Relaxed structures: MnNiF4

One point defect at a time was put into MnNiF4: F vacancy (next to 1 Mn and 2 Ni); Mn vacancy; Mn-on-Ni antisite. The perfect cell has 24 atoms. Its lattice was held, and the atoms relaxed.

A neutral Mn-on-Ni antisite in MnNiF4 (Cmmm), 24-atom cell, spin-polarized, relaxed in PBEsol:
{"group": "Immm", "cell": {"a": 6.676, "b": 6.725, "c": 12.581}, "sites": [["F", "4g", 0, 0.2024, 0], ["F", "4h", 0, 0.1976, 0.5], ["F", "8l", 0, 0.2043, 0.2499], ["F", "8m", 0.1939, 0.5, 0.1235], ["F", "8m", 0.1966, 0.5, 0.3684], ["Mn", "2b", 0, 0.5, 0.5], ["Mn", "4i", 0, 0, 0.1254], ["Mn", "4i", 0, 0, 0.3728], ["Ni", "2d", 0, 0.5, 0], ["Ni", "4j", 0, 0.5, 0.2466]]}
